Relaxed structures: Cd2BeSSe2

In Cd2BeSSe2, a fraction x of the Be atoms was replaced by Mg. Every composition used one cell of 12 atoms with 2 of these sites, and the atoms and the lattice relaxed.

Cd2BeSSe2 (P3m1), relaxed in HSE06:
{"group": "P3m1", "cell": {"a": 4.035, "c": 10.073}, "sites": [["Be", "1b", "1/3", "2/3", 0.9869], ["Cd", "1a", 0, 0, 0.6875], ["Cd", "1c", "2/3", "1/3", 0.3126], ["S", "1b", "1/3", "2/3", 0.7829], ["Se", "1a", 0, 0, 0.4279], ["Se", "1c", "2/3", "1/3", 0.0522]]}

Cd2BeSSe2 (started in P3m1), relaxed in r2SCAN+rVV10:
{"group": "Cm", "cell": {"a": 6.939, "b": 4.007, "c": 10.063, "beta": 90.01}, "sites": [["Be", "2a", 0.5, 0.5, 0.0125], ["Cd", "2a", 0.1667, 0.5, 0.3136], ["Cd", "2a", 0.3333, 0, 0.6884], ["S", "2a", 0, 0, 0.2167], ["Se", "2a", 0.1667, 0.5, 0.5715], ["Se", "2a", 0.3333, 0, 0.9474]]}

Cd4MgBeS2Se4 (Cm), relaxed in PBEsol:
{"group": "Cm", "cell": {"a": 21.288, "b": 4.092, "c": 7.165, "beta": 109.24}, "sites": [["Be", "2a", 0.494, 0, 0.4901], ["Cd", "2a", 0.1589, 0, 0.8208], ["Cd", "2a", 0.1611, 0.5, 0.3324], ["Cd", "2a", 0.3419, 0.5, 0.1801], ["Cd", "2a", 0.343, 0, 0.6708], ["Mg", "2a", 0.4983, 0.5, 0.9968], ["S", "2a", 0.3785, 0.5, 0.8804], ["S", "2a", 0.3901, 0, 0.3895], ["Se", "2a", 0.0281, 0, 0.6678], ["Se", "2a", 0.0318, 0.5, 0.2286], ["Se", "2a", 0.2106, 0.5, 0.046], ["Se", "2a", 0.2137, 0, 0.5466]]}

Cd4MgBeS2Se4 (Cm), relaxed in r2SCAN:
{"group": "Cm", "cell": {"a": 21.493, "b": 4.125, "c": 7.203, "beta": 109.2}, "sites": [["Be", "2a", 0.0065, 0.5, 0.5116], ["Cd", "2a", 0.1573, 0.5, 0.3291], ["Cd", "2a", 0.1582, 0, 0.8202], ["Cd", "2a", 0.3389, 0, 0.6674], ["Cd", "2a", 0.3413, 0.5, 0.1789], ["Mg", "2a", 0.0022, 0, 0.0027], ["S", "2a", 0.1095, 0.5, 0.6104], ["S", "2a", 0.1209, 0, 0.1192], ["Se", "2a", 0.2863, 0.5, 0.4533], ["Se", "2a", 0.2891, 0, 0.954], ["Se", "2a", 0.4682, 0, 0.7734], ["Se", "2a", 0.4717, 0.5, 0.3297]]}

Cd4MgBeS2Se4 (Cm), relaxed in r2SCAN+rVV10:
{"group": "Cm", "cell": {"a": 21.406, "b": 4.102, "c": 7.173, "beta": 109.16}, "sites": [["Be", "2a", 0.0063, 0.5, 0.5109], ["Cd", "2a", 0.1572, 0.5, 0.3292], ["Cd", "2a", 0.1585, 0, 0.8201], ["Cd", "2a", 0.3391, 0, 0.6677], ["Cd", "2a", 0.3414, 0.5, 0.1795], ["Mg", "2a", 0.002, 0, 0.003], ["S", "2a", 0.1096, 0.5, 0.6104], ["S", "2a", 0.1208, 0, 0.1187], ["Se", "2a", 0.2861, 0.5, 0.4532], ["Se", "2a", 0.2891, 0, 0.9541], ["Se", "2a", 0.4682, 0, 0.7732], ["Se", "2a", 0.4718, 0.5, 0.3301]]}

Cd2MgSSe2 (P3m1), relaxed in HSE06:
{"group": "P3m1", "cell": {"a": 4.24, "c": 10.352}, "sites": [["Cd", "1a", 0, 0, 0.6787], ["Cd", "1c", "2/3", "1/3", 0.3284], ["Mg", "1b", "1/3", "2/3", 0.9924], ["S", "1b", "1/3", "2/3", 0.7561], ["Se", "1a", 0, 0, 0.4222], ["Se", "1c", "2/3", "1/3", 0.0721]]}

Cd2MgSSe2 (started in P3m1), relaxed in PBEsol:
{"group": "Cm", "cell": {"a": 7.289, "b": 4.209, "c": 10.262, "beta": 90.01}, "sites": [["Cd", "2a", 0.1667, 0.5, 0.3214], ["Cd", "2a", 0.3333, 0, 0.6709], ["Mg", "2a", 0.5, 0.5, 0.0075], ["S", "2a", 0, 0, 0.2456], ["Se", "2a", 0.1667, 0.5, 0.5776], ["Se", "2a", 0.3333, 0, 0.9269]]}

Cd2MgSSe2 (P3m1), relaxed in r2SCAN:
{"group": "P3m1", "cell": {"a": 4.234, "c": 10.339}, "sites": [["Cd", "1a", 0, 0, 0.6787], ["Cd", "1c", "2/3", "1/3", 0.3282], ["Mg", "1b", "1/3", "2/3", 0.9928], ["S", "1b", "1/3", "2/3", 0.7562], ["Se", "1a", 0, 0, 0.4223], ["Se", "1c", "2/3", "1/3", 0.0718]]}

Cd2MgSSe2 (started in P3m1), relaxed in r2SCAN+rVV10:
{"group": "Cm", "cell": {"a": 7.301, "b": 4.216, "c": 10.294, "beta": 90.01}, "sites": [["Cd", "2a", 0.1667, 0.5, 0.3282], ["Cd", "2a", 0.3333, 0, 0.6787], ["Mg", "2a", 0, 0, 0.9928], ["S", "2a", 0.5, 0.5, 0.756], ["Se", "2a", 0.1667, 0.5, 0.0719], ["Se", "2a", 0.3333, 0, 0.4225]]}
